Relaxed structures: GaIn3N3As

In GaIn3N3As, every In atom was replaced by B or Sc. Each began in the structure of GaIn3N3As, and the atoms and the lattice relaxed within its symmetry.

GaIn3N3As (P3m1), relaxed in PBEsol (VASP):
{"group": "P3m1", "cell": {"a": 3.584, "c": 12.191}, "sites": [["As", "1c", "2/3", "1/3", 0.9227], ["Ga", "1b", "1/3", "2/3", 0.4933], ["In", "1b", "1/3", "2/3", 0.0421], ["In", "1c", "2/3", "1/3", 0.2742], ["In", "1c", "2/3", "1/3", 0.7044], ["N", "1b", "1/3", "2/3", 0.2171], ["N", "1b", "1/3", "2/3", 0.6529], ["N", "1c", "2/3", "1/3", 0.4534]]}

GaIn3N3As (P3m1), relaxed in LDA (GPAW):
{"group": "P3m1", "cell": {"a": 3.543, "c": 12.1}, "sites": [["As", "1c", "2/3", "1/3", 0.9228], ["Ga", "1b", "1/3", "2/3", 0.4924], ["In", "1b", "1/3", "2/3", 0.0426], ["In", "1c", "2/3", "1/3", 0.2737], ["In", "1c", "2/3", "1/3", 0.7051], ["N", "1b", "1/3", "2/3", 0.217], ["N", "1b", "1/3", "2/3", 0.6544], ["N", "1c", "2/3", "1/3", 0.452]]}

GaIn3N3As (P3m1), relaxed in vdW-DF-cx (SIESTA):
{"group": "P3m1", "cell": {"a": 3.623, "c": 12.303}, "sites": [["As", "1c", "2/3", "1/3", 0.9229], ["Ga", "1b", "1/3", "2/3", 0.4931], ["In", "1b", "1/3", "2/3", 0.0417], ["In", "1c", "2/3", "1/3", 0.2741], ["In", "1c", "2/3", "1/3", 0.7048], ["N", "1b", "1/3", "2/3", 0.2169], ["N", "1b", "1/3", "2/3", 0.6534], ["N", "1c", "2/3", "1/3", 0.4533]]}

GaB3N3As (P3m1), unstable to distortion according to a learned potential, relaxed in PBEsol (VASP):
{"group": "P3m1", "cell": {"a": 2.929, "c": 9.801}, "sites": [["As", "1c", "2/3", "1/3", 0.9465], ["B", "1b", "1/3", "2/3", 0.041], ["B", "1c", "2/3", "1/3", 0.2533], ["B", "1c", "2/3", "1/3", 0.7356], ["Ga", "1b", "1/3", "2/3", 0.4882], ["N", "1b", "1/3", "2/3", 0.1995], ["N", "1b", "1/3", "2/3", 0.6879], ["N", "1c", "2/3", "1/3", 0.408]]}

GaB3N3As (P3m1), unstable to distortion according to a learned potential, relaxed in LDA (GPAW):
{"group": "P3m1", "cell": {"a": 2.918, "c": 9.776}, "sites": [["As", "1c", "2/3", "1/3", 0.9472], ["B", "1b", "1/3", "2/3", 0.0406], ["B", "1c", "2/3", "1/3", 0.2519], ["B", "1c", "2/3", "1/3", 0.7374], ["Ga", "1b", "1/3", "2/3", 0.4892], ["N", "1b", "1/3", "2/3", 0.1981], ["N", "1b", "1/3", "2/3", 0.6907], ["N", "1c", "2/3", "1/3", 0.4048]]}

GaB3N3As (P3m1), unstable to distortion according to a learned potential, relaxed in vdW-DF-cx (SIESTA):
{"group": "P3m1", "cell": {"a": 2.951, "c": 9.848}, "sites": [["As", "1c", "2/3", "1/3", 0.9474], ["B", "1b", "1/3", "2/3", 0.0396], ["B", "1c", "2/3", "1/3", 0.2525], ["B", "1c", "2/3", "1/3", 0.7368], ["Ga", "1b", "1/3", "2/3", 0.488], ["N", "1b", "1/3", "2/3", 0.1991], ["N", "1b", "1/3", "2/3", 0.6885], ["N", "1c", "2/3", "1/3", 0.4079]]}

GaSc3N3As (P3m1), unstable to distortion according to a learned potential, relaxed in LDA (GPAW):
{"group": "P3m1", "cell": {"a": 3.511, "c": 11.549}, "sites": [["As", "1c", "2/3", "1/3", 0.9206], ["Ga", "1b", "1/3", "2/3", 0.4896], ["N", "1b", "1/3", "2/3", 0.2269], ["N", "1b", "1/3", "2/3", 0.6577], ["N", "1c", "2/3", "1/3", 0.4546], ["Sc", "1b", "1/3", "2/3", 0.0436], ["Sc", "1c", "2/3", "1/3", 0.2746], ["Sc", "1c", "2/3", "1/3", 0.6924]]}

GaSc3N3As (P3m1), unstable to distortion according to a learned potential, relaxed in vdW-DF-cx (SIESTA):
{"group": "P3m1", "cell": {"a": 3.568, "c": 11.699}, "sites": [["As", "1c", "2/3", "1/3", 0.9206], ["Ga", "1b", "1/3", "2/3", 0.4909], ["N", "1b", "1/3", "2/3", 0.226], ["N", "1b", "1/3", "2/3", 0.6574], ["N", "1c", "2/3", "1/3", 0.4547], ["Sc", "1b", "1/3", "2/3", 0.0426], ["Sc", "1c", "2/3", "1/3", 0.2746], ["Sc", "1c", "2/3", "1/3", 0.6931]]}

GaSc3N3As (P3m1), held on the lattice of GaIn3N3As, relaxed in r2SCAN (VASP):
{"group": "P3m1", "cell": {"a": 3.605, "c": 12.182}, "sites": [["As", "1c", "2/3", "1/3", 0.9221], ["Ga", "1b", "1/3", "2/3", 0.494], ["N", "1b", "1/3", "2/3", 0.2233], ["N", "1b", "1/3", "2/3", 0.6544], ["N", "1c", "2/3", "1/3", 0.4531], ["Sc", "1b", "1/3", "2/3", 0.0419], ["Sc", "1c", "2/3", "1/3", 0.2755], ["Sc", "1c", "2/3", "1/3", 0.6956]]}

GaSc3N3As (P3m1), held on the lattice of GaIn3N3As, relaxed in PBEsol (VASP):
{"group": "P3m1", "cell": {"a": 3.584, "c": 12.191}, "sites": [["As", "1c", "2/3", "1/3", 0.9219], ["Ga", "1b", "1/3", "2/3", 0.4933], ["N", "1b", "1/3", "2/3", 0.2239], ["N", "1b", "1/3", "2/3", 0.6542], ["N", "1c", "2/3", "1/3", 0.4524], ["Sc", "1b", "1/3", "2/3", 0.0439], ["Sc", "1c", "2/3", "1/3", 0.2756], ["Sc", "1c", "2/3", "1/3", 0.6949]]}

GaSc3N3As (P3m1), held on the lattice of GaIn3N3As, relaxed in LDA (GPAW):
{"group": "P3m1", "cell": {"a": 3.543, "c": 12.101}, "sites": [["As", "1c", "2/3", "1/3", 0.9224], ["Ga", "1b", "1/3", "2/3", 0.4921], ["N", "1b", "1/3", "2/3", 0.2236], ["N", "1b", "1/3", "2/3", 0.6556], ["N", "1c", "2/3", "1/3", 0.451], ["Sc", "1b", "1/3", "2/3", 0.0448], ["Sc", "1c", "2/3", "1/3", 0.2749], ["Sc", "1c", "2/3", "1/3", 0.6955]]}

GaSc3N3As (P3m1), held on the lattice of GaIn3N3As, relaxed in vdW-DF-cx (SIESTA):
{"group": "P3m1", "cell": {"a": 3.623, "c": 12.305}, "sites": [["As", "1c", "2/3", "1/3", 0.923], ["Ga", "1b", "1/3", "2/3", 0.4933], ["N", "1b", "1/3", "2/3", 0.2228], ["N", "1b", "1/3", "2/3", 0.6559], ["N", "1c", "2/3", "1/3", 0.4505], ["Sc", "1b", "1/3", "2/3", 0.0435], ["Sc", "1c", "2/3", "1/3", 0.2744], ["Sc", "1c", "2/3", "1/3", 0.6966]]}
